Relaxed structures: Nb4BPS2

In Nb4BPS2, every S atom was replaced by O, Se or Te. Each began in the structure of Nb4BPS2, and the atoms and the lattice relaxed within its symmetry.

Nb4BPSe2 (P-3m1), held on the lattice of Nb4BPS2, relaxed in PBE (VASP):
{"group": "P-3m1", "cell": {"a": 3.342, "c": 12.452}, "sites": [["B", "1a", 0, 0, 0], ["Nb", "2d", "1/3", "2/3", 0.0923], ["Nb", "2d", "1/3", "2/3", 0.3789], ["P", "1b", 0, 0, 0.5], ["Se", "2d", "1/3", "2/3", 0.764]]}
